Relaxed structures: IrCoGe2

Films of IrCoGe2 with (100) faces were cut to different thicknesses. Each has the bulk's composition, and bare surfaces. The in-plane lattice was held at the bulk's, and all atoms relaxed.

The (100) surface of IrCoGe2 (P21), 4.7 Å film, relaxed in PBEsol (GPAW):
8
Lattice="4.736 0 0 0 4.7857 0 0 0 16.8163" pbc="T T F"
Ge 2.812 2.958 6.886
Ge 4.278 0.495 7.075
Co 1.898 0.362 7.529
Ir 0.484 2.78 7.582
Ir 2.852 2.071 9.234
Co 4.266 4.49 9.288
Ge 1.91 4.356 9.742
Ge 0.444 1.894 9.93

The (100) surface of IrCoGe2 (P21), 9.5 Å film, relaxed in PBEsol (GPAW):
16
Lattice="4.736 0 0 0 4.7857 0 0 0 21.5524" pbc="T T F"
Ge 2.734 3.863 6.282
Ir 0.367 3.382 6.878
Ge 4.219 1.169 7.43
Co 1.889 0.647 8.023
Ge 1.714 3.208 8.847
Co 4.072 4.291 9.084
Ir 3.128 1.755 10.214
Ge 0.821 0.816 10.273
Ir 0.76 3.13 11.338
Ge 3.189 4.068 11.279
Co 1.704 0.593 12.468
Ge 4.082 1.676 12.706
Co 4.257 4.237 13.529
Ge 1.851 3.715 14.122
Ir 2.735 1.502 14.674
Ge 0.366 1.021 15.27

The (100) surface of IrCoGe2 (P21), 14.2 Å film, relaxed in PBEsol (GPAW):
24
Lattice="4.736 0 0 0 4.7857 0 0 0 26.2885" pbc="T T F"
Ge 2.721 3.922 6.283
Ir 0.341 3.409 6.859
Ge 4.161 1.241 7.518
Co 1.846 0.65 8.02
Ge 1.684 3.206 8.83
Co 4.11 4.308 9.107
Ir 3.113 1.774 10.199
Ge 0.841 0.809 10.324
Ir 0.711 3.117 11.338
Ge 3.154 4.115 11.268
Co 1.713 0.72 12.646
Ge 4.02 1.586 12.695
Ge 1.652 3.331 13.593
Co 4.081 4.197 13.642
Ge 0.786 0.803 15.02
Ir 3.079 1.801 14.95
Ge 3.209 4.108 15.965
Ir 0.745 3.143 16.089
Co 1.742 0.609 17.181
Ge 4.052 1.712 17.458
Co 4.214 4.267 18.268
Ge 1.793 3.676 18.771
Ir 2.709 1.509 19.429
Ge 0.353 0.995 20.005
